Relaxed structures: GeSiN2O

Hydrostatic pressure was applied to GeSiN2O. The atoms and the lattice relaxed at each pressure.

GeSiN2O (Cc), relaxed in PBE (GPAW):
{"group": "Cc", "cell": {"a": 9.238, "b": 5.701, "c": 5.044, "beta": 90.75}, "sites": [["Ge", "4a", 0.3223, 0.342, 0.2762], ["N", "4a", 0.2108, 0.1142, 0.1079], ["N", "4a", 0.2869, 0.3626, 0.6346], ["O", "4a", 0.0063, 0.2319, 0.7036], ["Si", "4a", 0.1737, 0.1496, 0.7705]]}

GeSiN2O (Cc), at 2 GPa, relaxed in PBE (GPAW):
{"group": "Cc", "cell": {"a": 9.174, "b": 5.649, "c": 5.014, "beta": 90.78}, "sites": [["Ge", "4a", 0.1766, 0.1601, 0.2234], ["N", "4a", 0.2092, 0.1389, 0.8627], ["N", "4a", 0.2932, 0.3844, 0.3902], ["O", "4a", 0.4937, 0.2574, 0.8015], ["Si", "4a", 0.3273, 0.3481, 0.7294]]}

GeSiN2O (Cc), at 4 GPa, relaxed in PBE (GPAW):
{"group": "Cc", "cell": {"a": 9.11, "b": 5.594, "c": 4.985, "beta": 90.78}, "sites": [["Ge", "4a", 0.1755, 0.1623, 0.2232], ["N", "4a", 0.2052, 0.1406, 0.8602], ["N", "4a", 0.2972, 0.383, 0.3884], ["O", "4a", 0.4936, 0.2466, 0.8061], ["Si", "4a", 0.3285, 0.3457, 0.7295]]}

GeSiN2O (Cc), at 6 GPa, relaxed in PBE (GPAW):
{"group": "Cc", "cell": {"a": 9.044, "b": 5.537, "c": 4.957, "beta": 90.79}, "sites": [["Ge", "4a", 0.1743, 0.1647, 0.223], ["N", "4a", 0.2012, 0.1424, 0.8577], ["N", "4a", 0.3013, 0.3815, 0.3867], ["O", "4a", 0.4935, 0.2359, 0.8103], ["Si", "4a", 0.3296, 0.3432, 0.7296]]}
